Relaxed structures: Fe3Al4

Films of Fe3Al4 with (100) faces were cut to different thicknesses. Each has the bulk's composition, and bare surfaces. The in-plane lattice was held at the bulk's, and all atoms relaxed.

Fe3Al4 (I4/mmm), spin-polarized, relaxed in PBEsol:
{"group": "I4/mmm", "cell": {"a": 2.972, "c": 19.653}, "sites": [["Al", "4e", 0, 0, 0.1519], ["Al", "4e", 0, 0, 0.4342], ["Fe", "2a", 0, 0, 0], ["Fe", "4e", 0, 0, 0.284]]}

The (100) surface of Fe3Al4 (I4/mmm), 4.5 Å film, spin-polarized, relaxed in PBEsol:
21
Lattice="19.6528 0 0 0 2.9716 0 0 0 15.9718" pbc="T T F"
Al 7.149 1.486 6.273
Al 12.503 1.486 6.273
Fe 9.826 1.486 6.422
Al 1.385 1.486 6.527
Al 18.268 1.486 6.527
Fe 4.574 1.486 6.734
Fe 15.078 1.486 6.734
Fe 0 0 7.986
Al 3.064 0 7.986
Fe 5.896 0 7.986
Al 8.549 0 7.986
Al 11.104 0 7.986
Fe 13.757 0 7.986
Al 16.589 0 7.986
Fe 4.574 1.486 9.238
Fe 15.078 1.486 9.238
Al 1.385 1.486 9.445
Al 18.268 1.486 9.445
Fe 9.826 1.486 9.55
Al 7.149 1.486 9.699
Al 12.503 1.486 9.699

The (100) surface of Fe3Al4 (I4/mmm), 5.9 Å film, spin-polarized, relaxed in PBEsol:
28
Lattice="19.6528 0 0 0 2.9716 0 0 0 17.4577" pbc="T T F"
Al 1.447 1.486 6.106
Al 18.206 1.486 6.106
Fe 4.833 1.486 6.608
Al 7.305 1.486 6.645
Al 12.348 1.486 6.645
Fe 14.82 1.486 6.608
Fe 9.826 1.486 6.988
Fe 0 0 7.365
Al 3.154 0 7.558
Al 16.499 0 7.558
Fe 5.774 0 8.127
Fe 13.879 0 8.127
Al 8.518 0 8.525
Al 11.135 0 8.525
Al 1.308 1.486 8.932
Al 18.345 1.486 8.932
Fe 4.052 1.486 9.331
Fe 15.601 1.486 9.331
Al 6.672 1.486 9.9
Al 12.98 1.486 9.9
Fe 9.826 1.486 10.093
Fe 0 0 10.47
Al 2.521 0 10.813
Fe 4.994 0 10.849
Fe 14.659 0 10.849
Al 17.132 0 10.813
Al 8.379 0 11.351
Al 11.274 0 11.351

The (100) surface of Fe3Al4 (I4/mmm), 7.4 Å film, spin-polarized, relaxed in PBEsol:
35
Lattice="19.6528 0 0 0 2.9716 0 0 0 18.9436" pbc="T T F"
Al 7.005 1.486 6.344
Al 12.647 1.486 6.344
Fe 9.826 1.486 6.4
Al 1.442 1.486 6.536
Al 18.21 1.486 6.536
Fe 4.365 1.486 6.61
Fe 15.287 1.486 6.61
Fe 0 0 7.885
Fe 5.673 0 7.909
Fe 13.98 0 7.909
Al 3.054 0 8.03
Al 8.537 0 7.964
Al 11.115 0 7.964
Al 16.598 0 8.03
Al 1.271 1.486 9.472
Fe 4.349 1.486 9.472
Al 6.891 1.486 9.472
Fe 9.826 1.486 9.472
Al 12.761 1.486 9.472
Fe 15.304 1.486 9.472
Al 18.382 1.486 9.472
Al 3.054 0 10.913
Al 16.598 0 10.913
Fe 5.673 0 11.035
Al 8.537 0 10.98
Al 11.115 0 10.98
Fe 13.98 0 11.035
Fe 0 0 11.058
Fe 4.365 1.486 12.334
Fe 15.287 1.486 12.334
Al 1.442 1.486 12.408
Al 18.21 1.486 12.408
Fe 9.826 1.486 12.543
Al 7.005 1.486 12.6
Al 12.647 1.486 12.6
